Relaxed structures: Sr5Se4Te

In Sr5Se4Te, every Sr atom was replaced by Ca or Ba. Each began in the structure of Sr5Se4Te, and the atoms and the lattice relaxed within its symmetry.

Ca5Se4Te (I4/m), relaxed in r2SCAN:
{"group": "I4/m", "cell": {"a": 9.525, "c": 6.043}, "sites": [["Ca", "2a", 0, 0, 0], ["Ca", "8h", 0.1049, 0.6897, 0.5], ["Se", "8h", 0.1024, 0.699, 0], ["Te", "2b", 0, 0, 0.5]]}

Ca5Se4Te (I4/m), relaxed in r2SCAN+rVV10:
{"group": "I4/m", "cell": {"a": 9.48, "c": 6.014}, "sites": [["Ca", "2a", 0, 0, 0], ["Ca", "8h", 0.1048, 0.6897, 0.5], ["Se", "8h", 0.1026, 0.6991, 0], ["Te", "2b", 0, 0, 0.5]]}

Ba5Se4Te (I4/m), relaxed in r2SCAN+rVV10:
{"group": "I4/m", "cell": {"a": 10.575, "c": 6.706}, "sites": [["Ba", "2a", 0, 0, 0], ["Ba", "8h", 0.1049, 0.6911, 0.5], ["Se", "8h", 0.1028, 0.6993, 0], ["Te", "2b", 0, 0, 0.5]]}

Ba5Se4Te (I4/m), held on the lattice of Sr5Se4Te, relaxed in r2SCAN+rVV10:
{"group": "I4/m", "cell": {"a": 10.003, "c": 6.344}, "sites": [["Ba", "2a", 0, 0, 0], ["Ba", "8h", 0.1036, 0.6901, 0.5], ["Se", "8h", 0.1047, 0.7007, 0], ["Te", "2b", 0, 0, 0.5]]}

Ba5Se4Te (I4/m), held on the lattice of Sr5Se4Te, relaxed in HSE06:
{"group": "I4/m", "cell": {"a": 10.048, "c": 6.373}, "sites": [["Ba", "2a", 0, 0, 0], ["Ba", "8h", 0.1039, 0.6904, 0.5], ["Se", "8h", 0.1043, 0.7004, 0], ["Te", "2b", 0, 0, 0.5]]}
